Relaxed structures: W3Ti4MoSi8

Biaxial strain was applied to W3Ti4MoSi8 in the (010) plane. Positive strain is tensile. Indices refer to the conventional cell of the ordered crystal (Pm). The atoms and the rest of the lattice relaxed, so that the only stress is the imposed one.

W3Ti4MoSi8 (Pm), -0.8% biaxial strain in the (010) plane, relaxed in r2SCAN:
{"group": "Pm", "cell": {"a": 5.997, "b": 3.955, "c": 9.6, "beta": 90.09}, "sites": [["Mo", "1a", 0.6778, 0, 0.1775], ["Si", "1a", 0.0389, 0, 0.827], ["Si", "1a", 0.0447, 0, 0.319], ["Si", "1a", 0.5444, 0, 0.4251], ["Si", "1a", 0.5503, 0, 0.929], ["Si", "1b", 0.4508, 0.5, 0.0725], ["Si", "1b", 0.4573, 0.5, 0.5738], ["Si", "1b", 0.9547, 0.5, 0.6807], ["Si", "1b", 0.9589, 0.5, 0.1726], ["Ti", "1a", 0.1754, 0, 0.572], ["Ti", "1a", 0.6749, 0, 0.6841], ["Ti", "1b", 0.3236, 0.5, 0.3169], ["Ti", "1b", 0.8258, 0.5, 0.4292], ["W", "1a", 0.1779, 0, 0.0686], ["W", "1b", 0.3232, 0.5, 0.8217], ["W", "1b", 0.8214, 0.5, 0.9302]]}

W3Ti4MoSi8 (Pm), -0.8% biaxial strain in the (010) plane, relaxed in PBEsol:
{"group": "Pm", "cell": {"a": 5.93, "b": 3.965, "c": 9.572, "beta": 90.07}, "sites": [["Mo", "1a", 0.6786, 0, 0.1763], ["Si", "1a", 0.0393, 0, 0.8265], ["Si", "1a", 0.0461, 0, 0.3211], ["Si", "1a", 0.5448, 0, 0.424], ["Si", "1a", 0.5496, 0, 0.9275], ["Si", "1b", 0.4518, 0.5, 0.0743], ["Si", "1b", 0.4569, 0.5, 0.5748], ["Si", "1b", 0.9531, 0.5, 0.6786], ["Si", "1b", 0.9585, 0.5, 0.1732], ["Ti", "1a", 0.1758, 0, 0.5727], ["Ti", "1a", 0.6742, 0, 0.6831], ["Ti", "1b", 0.3242, 0.5, 0.3179], ["Ti", "1b", 0.8253, 0.5, 0.4283], ["W", "1a", 0.1766, 0, 0.069], ["W", "1b", 0.3225, 0.5, 0.823], ["W", "1b", 0.8229, 0.5, 0.9299]]}

W3Ti4MoSi8 (Pm), +0.8% biaxial strain in the (010) plane, relaxed in r2SCAN:
{"group": "Pm", "cell": {"a": 6.094, "b": 3.887, "c": 9.755, "beta": 90.09}, "sites": [["Mo", "1a", 0.6759, 0, 0.179], ["Si", "1a", 0.039, 0, 0.8278], ["Si", "1a", 0.0437, 0, 0.3179], ["Si", "1a", 0.5449, 0, 0.4255], ["Si", "1a", 0.5536, 0, 0.9304], ["Si", "1b", 0.4492, 0.5, 0.0713], ["Si", "1b", 0.4569, 0.5, 0.5731], ["Si", "1b", 0.9558, 0.5, 0.6818], ["Si", "1b", 0.957, 0.5, 0.1722], ["Ti", "1a", 0.1751, 0, 0.5708], ["Ti", "1a", 0.6748, 0, 0.6859], ["Ti", "1b", 0.3233, 0.5, 0.3153], ["Ti", "1b", 0.8261, 0.5, 0.4306], ["W", "1a", 0.1797, 0, 0.0681], ["W", "1b", 0.3254, 0.5, 0.8199], ["W", "1b", 0.8197, 0.5, 0.9304]]}

W3Ti4MoSi8 (Pm), +0.8% biaxial strain in the (010) plane, relaxed in PBEsol:
{"group": "Pm", "cell": {"a": 6.025, "b": 3.903, "c": 9.727, "beta": 90.07}, "sites": [["Mo", "1a", 0.6771, 0, 0.1773], ["Si", "1a", 0.0404, 0, 0.8267], ["Si", "1a", 0.0451, 0, 0.3198], ["Si", "1a", 0.5453, 0, 0.4244], ["Si", "1a", 0.5514, 0, 0.9286], ["Si", "1b", 0.4507, 0.5, 0.0732], ["Si", "1b", 0.4565, 0.5, 0.5743], ["Si", "1b", 0.9541, 0.5, 0.6799], ["Si", "1b", 0.9565, 0.5, 0.173], ["Ti", "1a", 0.1753, 0, 0.5714], ["Ti", "1a", 0.6742, 0, 0.6849], ["Ti", "1b", 0.3241, 0.5, 0.3162], ["Ti", "1b", 0.8259, 0.5, 0.4299], ["W", "1a", 0.1775, 0, 0.0684], ["W", "1b", 0.3241, 0.5, 0.8217], ["W", "1b", 0.822, 0.5, 0.9303]]}

W3Ti4MoSi8 (Pm), +1.6% biaxial strain in the (010) plane, relaxed in r2SCAN:
{"group": "Pm", "cell": {"a": 6.142, "b": 3.848, "c": 9.832, "beta": 90.09}, "sites": [["Mo", "1a", 0.674, 0, 0.1801], ["Si", "1a", 0.0398, 0, 0.8282], ["Si", "1a", 0.0428, 0, 0.3175], ["Si", "1a", 0.5449, 0, 0.4258], ["Si", "1a", 0.5542, 0, 0.931], ["Si", "1b", 0.4491, 0.5, 0.0707], ["Si", "1b", 0.4568, 0.5, 0.5728], ["Si", "1b", 0.9558, 0.5, 0.1719], ["Si", "1b", 0.9565, 0.5, 0.6822], ["Ti", "1a", 0.1752, 0, 0.5702], ["Ti", "1a", 0.675, 0, 0.6868], ["Ti", "1b", 0.323, 0.5, 0.3144], ["Ti", "1b", 0.8261, 0.5, 0.4314], ["W", "1a", 0.1812, 0, 0.068], ["W", "1b", 0.3272, 0.5, 0.8186], ["W", "1b", 0.8185, 0.5, 0.9304]]}

W3Ti4MoSi8 (Pm), +1.6% biaxial strain in the (010) plane, relaxed in PBEsol:
{"group": "Pm", "cell": {"a": 6.073, "b": 3.867, "c": 9.804, "beta": 90.07}, "sites": [["Mo", "1a", 0.676, 0, 0.1781], ["Si", "1a", 0.0408, 0, 0.827], ["Si", "1a", 0.0445, 0, 0.3194], ["Si", "1a", 0.5454, 0, 0.4246], ["Si", "1a", 0.5522, 0, 0.9291], ["Si", "1b", 0.4504, 0.5, 0.0727], ["Si", "1b", 0.4564, 0.5, 0.5741], ["Si", "1b", 0.9547, 0.5, 0.6803], ["Si", "1b", 0.9555, 0.5, 0.1728], ["Ti", "1a", 0.1752, 0, 0.5708], ["Ti", "1a", 0.6742, 0, 0.6858], ["Ti", "1b", 0.3239, 0.5, 0.3154], ["Ti", "1b", 0.8259, 0.5, 0.4306], ["W", "1a", 0.1785, 0, 0.0683], ["W", "1b", 0.3253, 0.5, 0.8207], ["W", "1b", 0.8211, 0.5, 0.9303]]}

W3Ti4MoSi8 (Pm), +1.6% biaxial strain in the (010) plane, other dimensions held, relaxed in r2SCAN:
{"group": "Pm", "cell": {"a": 6.142, "b": 3.923, "c": 9.832, "beta": 90.09}, "sites": [["Mo", "1a", 0.6763, 0, 0.1783], ["Si", "1a", 0.0397, 0, 0.8286], ["Si", "1a", 0.0432, 0, 0.3168], ["Si", "1a", 0.5451, 0, 0.4251], ["Si", "1a", 0.5537, 0, 0.9306], ["Si", "1b", 0.4484, 0.5, 0.0709], ["Si", "1b", 0.4566, 0.5, 0.5737], ["Si", "1b", 0.9563, 0.5, 0.6828], ["Si", "1b", 0.9568, 0.5, 0.1712], ["Ti", "1a", 0.1751, 0, 0.571], ["Ti", "1a", 0.6755, 0, 0.6863], ["Ti", "1b", 0.3229, 0.5, 0.315], ["Ti", "1b", 0.8262, 0.5, 0.4306], ["W", "1a", 0.1801, 0, 0.068], ["W", "1b", 0.325, 0.5, 0.8205], ["W", "1b", 0.8191, 0.5, 0.9305]]}

W3Ti4MoSi8 (Pm), +1.6% biaxial strain in the (010) plane, other dimensions held, relaxed in PBEsol:
{"group": "Pm", "cell": {"a": 6.073, "b": 3.936, "c": 9.804, "beta": 90.07}, "sites": [["Mo", "1a", 0.6775, 0, 0.1766], ["Si", "1a", 0.0408, 0, 0.8276], ["Si", "1a", 0.0447, 0, 0.3189], ["Si", "1a", 0.5454, 0, 0.4239], ["Si", "1a", 0.5516, 0, 0.9288], ["Si", "1b", 0.45, 0.5, 0.0728], ["Si", "1b", 0.4563, 0.5, 0.5749], ["Si", "1b", 0.9545, 0.5, 0.6808], ["Si", "1b", 0.9564, 0.5, 0.1722], ["Ti", "1a", 0.1753, 0, 0.5716], ["Ti", "1a", 0.6746, 0, 0.6853], ["Ti", "1b", 0.3237, 0.5, 0.3159], ["Ti", "1b", 0.8259, 0.5, 0.4298], ["W", "1a", 0.1779, 0, 0.0683], ["W", "1b", 0.3237, 0.5, 0.8223], ["W", "1b", 0.8215, 0.5, 0.9303]]}
